Relaxed structures: La3B2C2N2

Biaxial strain was applied to La3B2C2N2 in the (100) plane. Positive strain is tensile. Indices refer to the conventional cell of the ordered crystal (C2/m). The atoms and the rest of the lattice relaxed, so that the only stress is the imposed one.

La3B2C2N2 (C2/m), relaxed in r2SCAN (VASP):
{"group": "C2/m", "cell": {"a": 13.027, "b": 3.806, "c": 6.68, "beta": 120.21}, "sites": [["B", "4i", 0.0081, 0.5, 0.7179], ["C", "4i", 0.117, 0.5, 0.3676], ["La", "2a", 0, 0, 0], ["La", "4i", 0.1989, 0, 0.6968], ["N", "4i", 0.1266, 0.5, 0.882]]}

La3B2C2N2 (C2/m), relaxed in PBEsol (VASP):
{"group": "C2/m", "cell": {"a": 12.888, "b": 3.752, "c": 6.548, "beta": 119.62}, "sites": [["B", "4i", 0.0084, 0.5, 0.7103], ["C", "4i", 0.1176, 0.5, 0.3689], ["La", "2a", 0, 0, 0], ["La", "4i", 0.1986, 0, 0.6987], ["N", "4i", 0.127, 0.5, 0.8847]]}

La3B2C2N2 (C2/m), -1% biaxial strain in the (100) plane, relaxed in r2SCAN (VASP):
{"group": "C2/m", "cell": {"a": 13.037, "b": 3.768, "c": 6.613, "beta": 119.77}, "sites": [["B", "4i", 0.008, 0.5, 0.7139], ["C", "4i", 0.1164, 0.5, 0.3682], ["La", "2a", 0, 0, 0], ["La", "4i", 0.1992, 0, 0.6977], ["N", "4i", 0.1255, 0.5, 0.8811]]}

La3B2C2N2 (C2/m), -1% biaxial strain in the (100) plane, relaxed in PBEsol (VASP):
{"group": "C2/m", "cell": {"a": 12.906, "b": 3.714, "c": 6.482, "beta": 119.17}, "sites": [["B", "4i", 0.0084, 0.5, 0.7053], ["C", "4i", 0.1168, 0.5, 0.3693], ["La", "2a", 0, 0, 0], ["La", "4i", 0.1993, 0, 0.6999], ["N", "4i", 0.1258, 0.5, 0.8837]]}

La3B2C2N2 (C2/m), -0.5% biaxial strain in the (100) plane, relaxed in r2SCAN (VASP):
{"group": "C2/m", "cell": {"a": 13.031, "b": 3.787, "c": 6.646, "beta": 119.99}, "sites": [["B", "4i", 0.008, 0.5, 0.716], ["C", "4i", 0.1167, 0.5, 0.3679], ["La", "2a", 0, 0, 0], ["La", "4i", 0.199, 0, 0.6972], ["N", "4i", 0.1261, 0.5, 0.8816]]}

La3B2C2N2 (C2/m), -0.5% biaxial strain in the (100) plane, relaxed in PBEsol (VASP):
{"group": "C2/m", "cell": {"a": 12.897, "b": 3.733, "c": 6.515, "beta": 119.39}, "sites": [["B", "4i", 0.0084, 0.5, 0.7079], ["C", "4i", 0.1172, 0.5, 0.3691], ["La", "2a", 0, 0, 0], ["La", "4i", 0.1989, 0, 0.6993], ["N", "4i", 0.1264, 0.5, 0.8842]]}

La3B2C2N2 (C2/m), +0.5% biaxial strain in the (100) plane, relaxed in r2SCAN (VASP):
{"group": "C2/m", "cell": {"a": 13.024, "b": 3.825, "c": 6.713, "beta": 120.44}, "sites": [["B", "4i", 0.0082, 0.5, 0.7198], ["C", "4i", 0.1173, 0.5, 0.3672], ["La", "2a", 0, 0, 0], ["La", "4i", 0.1987, 0, 0.6964], ["N", "4i", 0.1272, 0.5, 0.8824]]}

La3B2C2N2 (C2/m), +0.5% biaxial strain in the (100) plane, relaxed in PBEsol (VASP):
{"group": "C2/m", "cell": {"a": 12.88, "b": 3.77, "c": 6.581, "beta": 119.84}, "sites": [["B", "4i", 0.0084, 0.5, 0.7126], ["C", "4i", 0.118, 0.5, 0.3687], ["La", "2a", 0, 0, 0], ["La", "4i", 0.1984, 0, 0.6982], ["N", "4i", 0.1276, 0.5, 0.8852]]}

La3B2C2N2 (C2/m), +1% biaxial strain in the (100) plane, relaxed in r2SCAN (VASP):
{"group": "C2/m", "cell": {"a": 13.022, "b": 3.844, "c": 6.746, "beta": 120.67}, "sites": [["B", "4i", 0.0083, 0.5, 0.7216], ["C", "4i", 0.1176, 0.5, 0.3668], ["La", "2a", 0, 0, 0], ["La", "4i", 0.1987, 0, 0.696], ["N", "4i", 0.1277, 0.5, 0.8829]]}

La3B2C2N2 (C2/m), +1% biaxial strain in the (100) plane, relaxed in PBEsol (VASP):
{"group": "C2/m", "cell": {"a": 12.873, "b": 3.789, "c": 6.613, "beta": 120.07}, "sites": [["B", "4i", 0.0085, 0.5, 0.7147], ["C", "4i", 0.1184, 0.5, 0.3685], ["La", "2a", 0, 0, 0], ["La", "4i", 0.1982, 0, 0.6977], ["N", "4i", 0.1282, 0.5, 0.8857]]}

La3B2C2N2 (C2/m), +1% biaxial strain in the (100) plane, other dimensions held, relaxed in r2SCAN (VASP):
{"group": "C2/m", "cell": {"a": 13.06, "b": 3.844, "c": 6.746, "beta": 120.47}, "sites": [["B", "4i", 0.0084, 0.5, 0.7215], ["C", "4i", 0.1171, 0.5, 0.3666], ["La", "2a", 0, 0, 0], ["La", "4i", 0.1989, 0, 0.6962], ["N", "4i", 0.1273, 0.5, 0.8822]]}

La3B2C2N2 (C2/m), +1% biaxial strain in the (100) plane, other dimensions held, relaxed in PBEsol (VASP):
{"group": "C2/m", "cell": {"a": 12.919, "b": 3.789, "c": 6.613, "beta": 119.86}, "sites": [["B", "4i", 0.0086, 0.5, 0.7147], ["C", "4i", 0.1177, 0.5, 0.3682], ["La", "2a", 0, 0, 0], ["La", "4i", 0.1986, 0, 0.6981], ["N", "4i", 0.1277, 0.5, 0.885]]}
